Computed properties of La2ScAlO6 (I4/m)

The starting structure is that of LaAlO3 (I4/mcm), with 1/2 of the Al replaced by Sc in one ordered arrangement.

VASP relaxed the cell in PBEsol, with PBE PAW potentials (O, Al, Sc_sv, La), a 520 eV cutoff, Gaussian smearing of 0.02 eV. A copy was also relaxed with the machine-learned potential MACE-MPA-0.

Computing times, on virtual CPUs of a shared server
Method | k-points | One run
PBEsol (VASP) | 7×7×7 | 5.2 min on 1 CPU
MACE-MPA-0 | n/a | under 1 s on 1 CPU
One run is the wall time to compute the 10-atom cell from scratch, at fixed geometry with those k-points, plus any analysis of its bands, orbitals and charges, which differs between methods.

A machine-learned potential finds that this structure, once disturbed, distorts and gains at least 10 meV per atom.

The crystal is tetragonal (I4/m). Its primitive cell in fractional coordinates:
a, b, c = 5.523, 5.523, 5.523 Å; α, β, γ = 120.35°, 120.35°, 89.4°
O 0.7971 0.3174 0.1145
O 0.2029 0.6826 0.8855
O 0.3174 0.2029 0.5204
O 0.6826 0.7971 0.4796
O 0.7399 0.7399 0
O 0.2601 0.2601 0
Al 0.5 0.5 0
Sc 0 0 0
La 0.75 0.25 0.5
La 0.25 0.75 0.5

La has 8 O at 2.47 to 2.75 Å; Sc has 6 O at 2.04 to 2.07 Å; Al has 6 O at 1.88 to 1.92 Å.

Property | PBEsol | MACE-MPA-0
Band gap (eV) | 3.45 | n/a
Formation energy (eV/atom) | −3.523 | −3.548
Volume per atom (Å³) | 11.85 | 12.22
Harmonic-mean electron mass (m_e) | 0.674 | n/a
Harmonic-mean hole mass (m_e) | 0.96 | n/a

In PBEsol the gap is direct; the valence edge is mainly O p; the conduction edge is mainly La d.

At 0 K, MACE-MPA-0 finds it unstable, with imaginary vibration at the zone centre (down to 121i cm⁻¹).